Relaxed structures: NiCu3Al3

A uniaxial stress strained NiCu3Al3 along [010]. Positive strain is tensile. Indices refer to the conventional cell of the ordered crystal (Cm). The atoms and the rest of the lattice relaxed, so that the only stress is the imposed one.

NiCu3Al3 (Cm), -0.75% uniaxial strain along [010], relaxed in PBEsol (VASP):
{"group": "Cm", "cell": {"a": 8.736, "b": 3.075, "c": 6.463, "beta": 93.57}, "sites": [["Al", "2a", 0.1498, 0, 0.4367], ["Al", "2a", 0.2815, 0, 0.8665], ["Al", "2a", 0.4219, 0, 0.2642], ["Cu", "2a", 0.0033, 0, 0.9947], ["Cu", "2a", 0.0691, 0.5, 0.7129], ["Cu", "2a", 0.3625, 0.5, 0.5691], ["Ni", "2a", 0.2119, 0.5, 0.1559]]}

NiCu3Al3 (Cm), -1.5% uniaxial strain along [010], relaxed in PBEsol (VASP):
{"group": "Cm", "cell": {"a": 8.736, "b": 3.052, "c": 6.511, "beta": 93.24}, "sites": [["Al", "2a", 0.1497, 0, 0.437], ["Al", "2a", 0.2816, 0, 0.8668], ["Al", "2a", 0.4218, 0, 0.2636], ["Cu", "2a", 0.0034, 0, 0.9943], ["Cu", "2a", 0.0693, 0.5, 0.713], ["Cu", "2a", 0.3626, 0.5, 0.5692], ["Ni", "2a", 0.2117, 0.5, 0.1561]]}

NiCu3Al3 (Cm), -2.25% uniaxial strain along [010], relaxed in PBEsol (VASP):
{"group": "Cm", "cell": {"a": 8.738, "b": 3.029, "c": 6.556, "beta": 92.94}, "sites": [["Al", "2a", 0.1496, 0, 0.4373], ["Al", "2a", 0.2817, 0, 0.8672], ["Al", "2a", 0.4218, 0, 0.2631], ["Cu", "2a", 0.0034, 0, 0.9938], ["Cu", "2a", 0.0695, 0.5, 0.7131], ["Cu", "2a", 0.3627, 0.5, 0.5692], ["Ni", "2a", 0.2114, 0.5, 0.1563]]}

NiCu3Al3 (Cm), -2.25% uniaxial strain along [010], other dimensions held, relaxed in PBEsol (VASP):
{"group": "Cm", "cell": {"a": 8.743, "b": 3.029, "c": 6.41, "beta": 94.02}, "sites": [["Al", "2a", 0.1501, 0, 0.4361], ["Al", "2a", 0.2814, 0, 0.8661], ["Al", "2a", 0.4216, 0, 0.2655], ["Cu", "2a", 0.0032, 0, 0.995], ["Cu", "2a", 0.0693, 0.5, 0.7127], ["Cu", "2a", 0.3626, 0.5, 0.5696], ["Ni", "2a", 0.2119, 0.5, 0.155]]}
